Ti5Mo4Ni (P4/mmm)

Ti5Mo4Ni was modelled from Ta5Mo4Co (P4/mmm) by replacing Ta by Ti, then replacing Co by Ni.

How was it computed?
Structure relaxed by r2SCAN in a DFT program. Relaxed separately: the hybrid HSE06 and PBEsol.

Computing times, on virtual CPUs of a shared AMD EPYC server
Method | k-points | One run
r2SCAN | 9×9×2 | 40 s on 1 CPU
PBEsol | 9×9×2 | 39 s on 1 CPU
r2SCAN+rVV10 | 9×9×2 | 34 s on 1 CPU
HSE06 | 9×9×2 | 55 s on 4 CPUs
HISS | 9×9×2 | 62 s on 4 CPUs
One run is the wall time to compute the 10-atom cell from scratch, at fixed geometry with those k-points, plus any analysis of its bands, orbitals and charges, which differs between methods.

The properties listed below are for a state with no moment on Ni. HSE06 tends to make a metal's bands too wide and its moments too large, so a GGA is often nearer to measurement. The density of states is a broadened average over interpolated bands, and can be 20% or more from the value at the Fermi level itself.

What does the calculation predict?
Property | r2SCAN | HSE06 | PBEsol
Formation energy (eV/atom) | −0.115 | −0.056 | −0.144
Volume per atom (Å³) | 15.25 | 15.14 | 14.87
Density of states at E_F (states/eV per atom) | 1.25 | 1.01 | 1.25
Highest phonon at Γ (cm⁻¹) | n/a | n/a | 294

It has no band gap in r2SCAN, and the states at the Fermi level are mainly Ti d and Mo d. It has none in HSE06 or HISS either.

What is known of its stability?
At 0 K, PBEsol finds no imaginary vibration at the zone centre, though the machine-learned potential MACE-MPA-0 finds a vibration that is very soft or unstable.

Where are the atoms?
The crystal is tetragonal (P4/mmm). Its primitive cell in JSON:
{"lattice_angstrom": [[3.1324, 0.0, 0.0], [0.0, 3.1324, 0.0], [0.0, 0.0, 15.543]], "species": ["Ni", "Mo", "Mo", "Mo", "Mo", "Ti", "Ti", "Ti", "Ti", "Ti"], "fractional": [[0.5, 0.5, 0.5], [0.5, 0.5, 0.1012], [0.5, 0.5, 0.8988], [0.5, 0.5, 0.307], [0.5, 0.5, 0.693], [0.0, 0.0, 0.0], [0.0, 0.0, 0.206], [0.0, 0.0, 0.794], [0.0, 0.0, 0.4046], [0.0, 0.0, 0.5954]]}